Relaxed structures: B2NAs

Biaxial strain was applied to B2NAs in the (100) plane. Positive strain is tensile. Indices refer to the conventional cell of the ordered crystal (P-4m2). The atoms and the rest of the lattice relaxed, so that the only stress is the imposed one.

B2NAs (P-4m2), relaxed in PBE+D3(BJ) (VASP):
{"group": "P-4m2", "cell": {"a": 2.974, "c": 4.276}, "sites": [["As", "1b", 0.5, 0.5, 0], ["B", "2g", 0, 0.5, 0.3049], ["N", "1d", 0, 0, 0.5]]}

B2NAs (P-4m2), -1% biaxial strain in the (100) plane, relaxed in r2SCAN (VASP):
{"group": "Pmm2", "cell": {"a": 2.961, "b": 3.001, "c": 4.237}, "sites": [["As", "1d", 0.5, 0.5, 0.9993], ["B", "1b", 0, 0.5, 0.3028], ["B", "1c", 0.5, 0, 0.6976], ["N", "1a", 0, 0, 0.5003]]}

B2NAs (P-4m2), -1% biaxial strain in the (100) plane, relaxed in PBEsol (Quantum ESPRESSO):
{"group": "Pmm2", "cell": {"a": 2.946, "b": 2.987, "c": 4.236}, "sites": [["As", "1d", 0.5, 0.5, 0.999], ["B", "1b", 0, 0.5, 0.3069], ["B", "1c", 0.5, 0, 0.6941], ["N", "1a", 0, 0, 0.5]]}

B2NAs (P-4m2), -1% biaxial strain in the (100) plane, relaxed in PBE+D3(BJ) (VASP):
{"group": "Pmm2", "cell": {"a": 2.944, "b": 2.984, "c": 4.233}, "sites": [["As", "1d", 0.5, 0.5, 0.9992], ["B", "1b", 0, 0.5, 0.306], ["B", "1c", 0.5, 0, 0.6947], ["N", "1a", 0, 0, 0.5001]]}

B2NAs (P-4m2), -1% biaxial strain in the (100) plane, relaxed in revTPSS (VASP):
{"group": "Pmm2", "cell": {"a": 2.956, "b": 2.997, "c": 4.242}, "sites": [["As", "1d", 0.5, 0.5, 0.999], ["B", "1b", 0, 0.5, 0.3054], ["B", "1c", 0.5, 0, 0.6956], ["N", "1a", 0, 0, 0.5001]]}

B2NAs (P-4m2), -1% biaxial strain in the (100) plane, relaxed in PBE (CP2K):
{"group": "Pmm2", "cell": {"a": 2.967, "b": 3.007, "c": 4.258}, "sites": [["As", "1d", 0.5, 0.5, 0.9992], ["B", "1b", 0, 0.5, 0.304], ["B", "1c", 0.5, 0, 0.6966], ["N", "1a", 0, 0, 0.5002]]}

B2NAs (P-4m2), +1% biaxial strain in the (100) plane, relaxed in r2SCAN (VASP):
{"group": "Pmm2", "cell": {"a": 2.982, "b": 3.021, "c": 4.322}, "sites": [["As", "1d", 0.5, 0.5, 0.9994], ["B", "1b", 0, 0.5, 0.3012], ["B", "1c", 0.5, 0, 0.699], ["N", "1a", 0, 0, 0.5004]]}

B2NAs (P-4m2), +1% biaxial strain in the (100) plane, relaxed in PBEsol (Quantum ESPRESSO):
{"group": "Pmm2", "cell": {"a": 2.965, "b": 3.005, "c": 4.322}, "sites": [["As", "1d", 0.5, 0.5, 0.9991], ["B", "1b", 0, 0.5, 0.3053], ["B", "1c", 0.5, 0, 0.6954], ["N", "1a", 0, 0, 0.5002]]}

B2NAs (P-4m2), +1% biaxial strain in the (100) plane, relaxed in PBE+D3(BJ) (VASP):
{"group": "Pmm2", "cell": {"a": 2.965, "b": 3.004, "c": 4.319}, "sites": [["As", "1d", 0.5, 0.5, 0.9992], ["B", "1b", 0, 0.5, 0.3044], ["B", "1c", 0.5, 0, 0.6961], ["N", "1a", 0, 0, 0.5003]]}

B2NAs (P-4m2), +1% biaxial strain in the (100) plane, relaxed in revTPSS (VASP):
{"group": "Pmm2", "cell": {"a": 2.975, "b": 3.015, "c": 4.328}, "sites": [["As", "1d", 0.5, 0.5, 0.9992], ["B", "1b", 0, 0.5, 0.3036], ["B", "1c", 0.5, 0, 0.697], ["N", "1a", 0, 0, 0.5003]]}

B2NAs (P-4m2), +1% biaxial strain in the (100) plane, relaxed in PBE (CP2K):
{"group": "Pmm2", "cell": {"a": 2.988, "b": 3.027, "c": 4.344}, "sites": [["As", "1d", 0.5, 0.5, 0.9993], ["B", "1b", 0, 0.5, 0.3026], ["B", "1c", 0.5, 0, 0.6978], ["N", "1a", 0, 0, 0.5003]]}

B2NAs (P-4m2), +2% biaxial strain in the (100) plane, relaxed in r2SCAN (VASP):
{"group": "Pmm2", "cell": {"a": 2.975, "b": 3.051, "c": 4.365}, "sites": [["As", "1d", 0.5, 0.5, 0.9989], ["B", "1b", 0, 0.5, 0.3005], ["B", "1c", 0.5, 0, 0.6996], ["N", "1a", 0, 0, 0.501]]}

B2NAs (P-4m2), +2% biaxial strain in the (100) plane, relaxed in PBEsol (Quantum ESPRESSO):
{"group": "Pmm2", "cell": {"a": 2.955, "b": 3.035, "c": 4.364}, "sites": [["As", "1d", 0.5, 0.5, 0.9984], ["B", "1b", 0, 0.5, 0.3049], ["B", "1c", 0.5, 0, 0.6961], ["N", "1a", 0, 0, 0.5006]]}

B2NAs (P-4m2), +2% biaxial strain in the (100) plane, relaxed in PBE+D3(BJ) (VASP):
{"group": "Pmm2", "cell": {"a": 2.957, "b": 3.033, "c": 4.362}, "sites": [["As", "1d", 0.5, 0.5, 0.9986], ["B", "1b", 0, 0.5, 0.3037], ["B", "1c", 0.5, 0, 0.6969], ["N", "1a", 0, 0, 0.5008]]}

B2NAs (P-4m2), +2% biaxial strain in the (100) plane, relaxed in revTPSS (VASP):
{"group": "Pmm2", "cell": {"a": 2.966, "b": 3.045, "c": 4.371}, "sites": [["As", "1d", 0.5, 0.5, 0.9985], ["B", "1b", 0, 0.5, 0.3031], ["B", "1c", 0.5, 0, 0.6977], ["N", "1a", 0, 0, 0.5007]]}

B2NAs (P-4m2), +2% biaxial strain in the (100) plane, relaxed in PBE (CP2K):
{"group": "Pmm2", "cell": {"a": 2.98, "b": 3.057, "c": 4.387}, "sites": [["As", "1d", 0.5, 0.5, 0.9987], ["B", "1b", 0, 0.5, 0.3019], ["B", "1c", 0.5, 0, 0.6985], ["N", "1a", 0, 0, 0.5009]]}

B2NAs (P-4m2), +2% biaxial strain in the (100) plane, other dimensions held, relaxed in r2SCAN (VASP):
{"group": "Pmm2", "cell": {"a": 2.991, "b": 3.051, "c": 4.365}, "sites": [["As", "1d", 0.5, 0.5, 0.9991], ["B", "1b", 0, 0.5, 0.3002], ["B", "1c", 0.5, 0, 0.6999], ["N", "1a", 0, 0, 0.5008]]}

B2NAs (P-4m2), +2% biaxial strain in the (100) plane, other dimensions held, relaxed in PBEsol (Quantum ESPRESSO):
{"group": "Pmm2", "cell": {"a": 2.975, "b": 3.035, "c": 4.364}, "sites": [["As", "1d", 0.5, 0.5, 0.9989], ["B", "1b", 0, 0.5, 0.3042], ["B", "1c", 0.5, 0, 0.6964], ["N", "1a", 0, 0, 0.5005]]}

B2NAs (P-4m2), +2% biaxial strain in the (100) plane, other dimensions held, relaxed in PBE+D3(BJ) (VASP):
{"group": "Pmm2", "cell": {"a": 2.974, "b": 3.033, "c": 4.362}, "sites": [["As", "1d", 0.5, 0.5, 0.9989], ["B", "1b", 0, 0.5, 0.3033], ["B", "1c", 0.5, 0, 0.6971], ["N", "1a", 0, 0, 0.5007]]}

B2NAs (P-4m2), +2% biaxial strain in the (100) plane, other dimensions held, relaxed in revTPSS (VASP):
{"group": "Pmm2", "cell": {"a": 2.985, "b": 3.045, "c": 4.371}, "sites": [["As", "1d", 0.5, 0.5, 0.9989], ["B", "1b", 0, 0.5, 0.3025], ["B", "1c", 0.5, 0, 0.698], ["N", "1a", 0, 0, 0.5006]]}

B2NAs (P-4m2), +2% biaxial strain in the (100) plane, other dimensions held, relaxed in PBE (CP2K):
{"group": "Pmm2", "cell": {"a": 2.997, "b": 3.057, "c": 4.387}, "sites": [["As", "1d", 0.5, 0.5, 0.999], ["B", "1b", 0, 0.5, 0.3016], ["B", "1c", 0.5, 0, 0.6987], ["N", "1a", 0, 0, 0.5007]]}
